Relaxed structures: GeBi2Te4

The amount of Ca in GeBi2Te4 was varied, by putting it in place of one Bi atom in cells of 28 and 14 atoms. In each cell the atoms and the lattice relaxed.

Ca substituting for Bi in GeBi2Te4 (R-3m), 12.5% Ca, relaxed in r2SCAN+rVV10 (our DFT code):
{"group": "R3m", "cell": {"a": 8.632, "c": 41.826}, "sites": [["Bi", "3a", 0, 0, 0.076], ["Bi", "9b", 0.0029, 0.5015, 0.0769], ["Bi", "9b", 0.0069, 0.5035, 0.9258], ["Ca", "3a", 0, 0, 0.919], ["Ge", "3a", 0, 0, 0.4982], ["Ge", "9b", 0.0066, 0.5033, 0.5011], ["Te", "3a", 0, 0, 0.2065], ["Te", "3a", 0, 0, 0.3683], ["Te", "3a", 0, 0, 0.633], ["Te", "3a", 0, 0, 0.7934], ["Te", "9b", 0.0003, 0.5001, 0.3678], ["Te", "9b", 0.0008, 0.5004, 0.7931], ["Te", "9b", 0.0041, 0.502, 0.6317], ["Te", "9b", 0.1669, 0.3338, 0.5388]]}

Ca substituting for Bi in GeBi2Te4 (R-3m), 12.5% Ca, relaxed in rVV10 (our DFT code):
{"group": "R3m", "cell": {"a": 8.83, "c": 41.858}, "sites": [["Bi", "3a", 0, 0, 0.925], ["Bi", "9b", 0.1683, 0.3367, 0.2581], ["Bi", "9b", 0.1699, 0.3397, 0.4063], ["Ca", "3a", 0, 0, 0.0801], ["Ge", "3a", 0, 0, 0.5009], ["Ge", "9b", 0.1697, 0.3394, 0.8323], ["Te", "3a", 0, 0, 0.2076], ["Te", "3a", 0, 0, 0.3652], ["Te", "3a", 0, 0, 0.634], ["Te", "3a", 0, 0, 0.7925], ["Te", "9b", 0.0002, 0.5001, 0.634], ["Te", "9b", 0.0007, 0.5004, 0.7932], ["Te", "9b", 0.1671, 0.3341, 0.541], ["Te", "9b", 0.1701, 0.3403, 0.7001]]}

Ca substituting for Bi in GeBi2Te4 (R-3m), 12.5% Ca, relaxed in LDA (CP2K):
{"group": "R3m", "cell": {"a": 8.558, "c": 40.658}, "sites": [["Bi", "3a", 0, 0, 0.9244], ["Bi", "9b", 0.1684, 0.3368, 0.2581], ["Bi", "9b", 0.1695, 0.339, 0.4067], ["Ca", "3a", 0, 0, 0.0798], ["Ge", "3a", 0, 0, 0.5004], ["Ge", "9b", 0.169, 0.338, 0.8328], ["Te", "3a", 0, 0, 0.2071], ["Te", "3a", 0, 0, 0.3645], ["Te", "3a", 0, 0, 0.6348], ["Te", "3a", 0, 0, 0.793], ["Te", "9b", 0.0005, 0.5003, 0.7935], ["Te", "9b", 0.0006, 0.5003, 0.6347], ["Te", "9b", 0.1673, 0.3345, 0.5403], ["Te", "9b", 0.1701, 0.3403, 0.6993]]}

Ca substituting for Bi in GeBi2Te4 (R-3m), 25% Ca, relaxed in r2SCAN+rVV10 (our DFT code):
14
Lattice="-4.2993 0 0 2.1496 -3.7233 0 -2.1496 -1.2411 27.8371" pbc="T T T"
Ge -2.15 -3.723 0.059
Te 0 -2.482 1.726
Ca -2.15 -1.241 3.758
Te -2.15 -3.723 5.619
Te 0 -2.482 8.296
Bi -2.15 -1.241 10.042
Te -2.15 -3.723 12.251
Ge 0 -2.482 13.86
Te -2.15 -1.241 15.575
Bi -2.15 -3.723 17.655
Te -4.299 -2.482 19.43
Te -2.15 -1.241 22.347
Bi -2.15 -3.723 24.114
Te -4.299 -2.482 26.209

Ca substituting for Bi in GeBi2Te4 (R-3m), 25% Ca, relaxed in rVV10 (our DFT code):
14
Lattice="-4.3947 0 0 2.1974 -3.806 0 -2.1974 -1.2687 27.9651" pbc="T T T"
Ge -2.197 -3.806 0.06
Te 0 -2.537 1.791
Ca -2.197 -1.269 3.778
Te -2.197 -3.806 5.634
Te 0 -2.537 8.273
Bi -2.197 -1.269 10.04
Te -2.197 -3.806 12.286
Ge 0 -2.537 13.933
Te -2.197 -1.269 15.71
Bi -2.197 -3.806 17.81
Te -4.395 -2.537 19.611
Te -2.197 -1.269 22.381
Bi -2.197 -3.806 24.167
Te -4.395 -2.537 26.3

Ca substituting for Bi in GeBi2Te4 (R-3m), 25% Ca, relaxed in LDA (CP2K):
14
Lattice="-4.2604 0 0 2.1302 -3.6896 0 -2.1302 -1.2299 27.1104" pbc="T T T"
Ge -2.13 -3.69 0.056
Te 0 -2.46 1.721
Ca -2.13 -1.23 3.689
Te -2.13 -3.69 5.5
Te 0 -2.46 7.97
Bi -2.13 -1.23 9.719
Te -2.13 -3.69 11.933
Ge 0 -2.46 13.502
Te -2.13 -1.23 15.216
Bi -2.13 -3.69 17.255
Te -4.26 -2.46 19.048
Te -2.13 -1.23 21.66
Bi -2.13 -3.69 23.433
Te -4.26 -2.46 25.517
